CeIr3B (Pm-3m)

CeIr3B was built from LaRh3B (Pm-3m) by replacing La by Ce, then replacing Rh by Ir.

The geometry is from PBEsol (VASP, 520 eV cutoff) under symmetry constraints. Values from the machine-learned potential SevenNet-l3i5 and LDA (GPAW) follow a separate relaxation.

Computing times, on virtual CPUs of a shared Intel Xeon server
Method | k-points | One run
PBEsol (VASP) | 9×9×9 | not given
LDA (GPAW) | 9×9×9 | 2.1 min on 2 CPUs
r2SCAN (GPAW) | 9×9×9 | 2.2 min on 8 CPUs
SevenNet-l3i5 | n/a | under 1 s on 1 CPU
One run is the wall time to compute the 5-atom cell from scratch, at fixed geometry with those k-points, plus any analysis of its bands, orbitals and charges, which differs between methods.

The density of states is a broadened average over interpolated bands, and can be 20% or more from the value at the Fermi level itself. The spins were started parallel, and another order may lie lower. A review of the runs doubts the density of states, as the average over energy may be far from the value at the Fermi level itself, and can even change the other way. A review of the runs doubts the density of states, as the average over energy may be centred away from the program's own Fermi level.

data_CeIr3B
_symmetry_space_group_name_H-M 'Pm-3m'
_symmetry_Int_Tables_number 221
_cell_length_a 4.221
_cell_length_b 4.221
_cell_length_c 4.221
_cell_angle_alpha 90
_cell_angle_beta 90
_cell_angle_gamma 90
loop_
_atom_site_label
_atom_site_fract_x
_atom_site_fract_y
_atom_site_fract_z
B1 0.5 0.5 0.5
Ir1 0 0.5 0.5
Ce1 0 0 0

Property | PBEsol | SevenNet-l3i5 | LDA
Formation energy (eV/atom) | −0.519 | −0.588 | −0.481
Spin moment per atom (μB) | 0.03 | n/a | 0.01
Volume per atom (Å³) | 15.04 | 15.72 | 14.71
Bulk modulus (GPa) | 241 | 197 | n/a
Density of states at E_F (states/eV per atom) | 1.69 | n/a | 2.47
Shear modulus (GPa) | 60 | 38 | n/a
Debye temperature from elasticity (K) | 264 | 211 | n/a
Highest phonon at Γ (cm⁻¹) | 562 | 342 | n/a

It has no band gap in PBEsol, and the states at the Fermi level are mainly Ce f. In GPAW, PBEsol gives a density of states at E_F of 2.46 states/eV per atom.

At 0 K, PBEsol finds no imaginary vibration at the zone centre, though SevenNet-l3i5 finds it unstable, with imaginary vibration at the zone centre (down to 123i cm⁻¹).